Relaxed structures: LaB5C

Films of LaB5C with (110) faces were cut to different thicknesses. Each has the bulk's composition, and bare surfaces. The in-plane lattice was held at the bulk's, and all atoms relaxed.

The (110) surface of LaB5C (P4mm), 5.9 Å film, relaxed in PBE:
14
Lattice="5.8908 0 0 0 3.9525 0 0 0 17.7236" pbc="T T F"
B 0.9 1.982 6.516
B 4.99 1.982 6.516
La 2.945 0.144 6.901
B 0 0.724 7.4
C 0 3.079 7.403
B 0.858 1.973 8.297
B 5.033 1.973 8.297
B 2.087 1.973 9.426
B 3.804 1.973 9.426
B 2.945 0.724 10.324
C 2.945 3.079 10.321
La 0 0.144 10.823
B 2.045 1.982 11.208
B 3.846 1.982 11.208

The (110) surface of LaB5C (P4mm), 8.8 Å film, relaxed in PBE:
21
Lattice="5.8908 0 0 0 3.9525 0 0 0 20.6689" pbc="T T F"
B 0.913 2.002 6.503
B 4.978 2.002 6.503
La 2.945 0.115 6.96
B 0 0.742 7.359
C 0 3.105 7.377
B 0.872 1.981 8.28
B 5.019 1.981 8.28
B 2.067 1.968 9.444
B 3.823 1.968 9.444
La 0 0.043 10.334
B 2.945 0.708 10.334
C 2.945 3.092 10.334
B 2.067 1.968 11.225
B 3.823 1.968 11.225
B 0.872 1.981 12.389
B 5.019 1.981 12.389
B 0 0.742 13.31
C 0 3.105 13.292
La 2.945 0.115 13.708
B 0.913 2.002 14.166
B 4.978 2.002 14.166

The (110) surface of LaB5C (P4mm), 11.8 Å film, relaxed in PBE:
28
Lattice="5.8908 0 0 0 3.9525 0 0 0 23.6142" pbc="T T F"
B 0.912 2.011 6.501
B 4.979 2.011 6.501
La 2.945 0.129 6.957
B 0 0.75 7.357
C 0 3.114 7.376
B 0.873 1.99 8.277
B 5.018 1.99 8.277
B 2.065 1.975 9.441
B 3.826 1.975 9.441
B 2.945 0.707 10.317
C 2.945 3.099 10.327
La 0 0.048 10.356
B 2.054 1.957 11.217
B 3.836 1.957 11.217
B 0.891 1.957 12.397
B 5 1.957 12.397
La 2.945 0.048 13.258
B 0 0.707 13.297
C 0 3.099 13.287
B 0.88 1.975 14.173
B 5.01 1.975 14.173
B 2.072 1.99 15.338
B 3.818 1.99 15.338
C 2.945 3.114 16.238
B 2.945 0.75 16.257
La 0 0.129 16.657
B 2.033 2.011 17.113
B 3.857 2.011 17.113

The (110) surface of LaB5C (P4mm), 14.7 Å film, relaxed in PBE:
35
Lattice="5.8908 0 0 0 3.9525 0 0 0 26.5595" pbc="T T F"
B 0.911 2.013 6.508
B 4.979 2.013 6.508
La 2.945 0.126 6.961
B 0 0.753 7.366
C 0 3.116 7.382
B 0.873 1.994 8.283
B 5.018 1.994 8.283
B 2.067 1.981 9.441
B 3.824 1.981 9.441
B 2.945 0.714 10.316
C 2.945 3.107 10.328
La 0 0.067 10.363
B 2.059 1.967 11.221
B 3.831 1.967 11.221
B 0.891 1.964 12.392
B 4.999 1.964 12.392
La 2.945 0.037 13.28
B 0 0.706 13.28
C 0 3.104 13.28
B 0.891 1.964 14.168
B 4.999 1.964 14.168
B 2.059 1.967 15.338
B 3.831 1.967 15.338
La 0 0.067 16.196
B 2.945 0.714 16.243
C 2.945 3.107 16.232
B 2.067 1.981 17.118
B 3.824 1.981 17.118
B 0.873 1.994 18.277
B 5.018 1.994 18.277
B 0 0.753 19.194
C 0 3.116 19.178
La 2.945 0.126 19.599
B 0.911 2.013 20.052
B 4.979 2.013 20.052
